Computed properties of Na2AgCl3 (I4/mmm)

The starting structure is a calculated one, made by putting other elements into a structure from the Materials Project or the Crystallography Open Database and relaxing it with the learned potential PET-OMat.

The geometry is from HSE06 (VASP, 450 eV cutoff) under symmetry constraints. Single-point runs followed with LAK (VASP). Values from r2SCAN (VASP) and the machine-learned potential PET-MAD-S 1.6 follow a separate relaxation.

Computing times, on virtual CPUs of a shared Intel Xeon server
Method | k-points | One run
HSE06 (VASP) | 4×4×4 | 4.6 min on 6 CPUs
r2SCAN (VASP) | 7×7×7 | 1.8 min on 1 CPU
LAK (VASP) | 7×7×7 | 2.9 min on 1 CPU
TASK (VASP) | 7×7×7 | 1.9 min on 1 CPU
N12-SX (VASP) | 4×4×4 | 1.9 min on 12 CPUs
PET-MAD-S 1.6 | n/a | under 1 s on 1 CPU
One run is the wall time to compute the 6-atom cell from scratch, at fixed geometry with those k-points, plus any analysis of its bands, orbitals and charges, which differs between methods. Semilocal runs correct the energies, forces and stresses of HSE06 (VASP) and N12-SX (VASP) for a coarse k-mesh, and a single run's time leaves them out.

The HSE06 k-mesh is coarse, which can put its gap about 0.05 eV off.

Property | HSE06 | r2SCAN | PET-MAD-S 1.6 | LAK
Band gap (eV) | 3.49 | 2.51 | n/a | 2.77
Formation energy (eV/atom) | −1.477 | −1.602 | −1.625 | n/a
Volume per atom (Å³) | 22.26 | 21.56 | 21.85 | n/a
Bulk modulus (GPa) | n/a | n/a | 35 | n/a
Harmonic-mean electron mass (m_e) | n/a | 0.401 | n/a | 0.409
Harmonic-mean hole mass (m_e) | n/a | 0.74 | n/a | 0.81

In HSE06 the gap is indirect; the valence edge is mainly Ag d and Cl p; the conduction edge is mainly Ag s and Cl s.

At 0 K, PBEsol in the program GPAW finds no imaginary vibration at the zone centre.

data_Na2AgCl3
_symmetry_space_group_name_H-M 'I4/mmm'
_symmetry_Int_Tables_number 139
_cell_length_a 3.979
_cell_length_b 3.979
_cell_length_c 16.869
_cell_angle_alpha 90
_cell_angle_beta 90
_cell_angle_gamma 90
loop_
_atom_site_label
_atom_site_fract_x
_atom_site_fract_y
_atom_site_fract_z
Na1 0 0 0.3349
Cl1 0 0 0.5
Cl2 0 0 0.1662
Ag1 0 0 0

Na has 6 Cl at 2.78 to 2.85 Å; Ag has 6 Cl at 2.80 to 2.81 Å.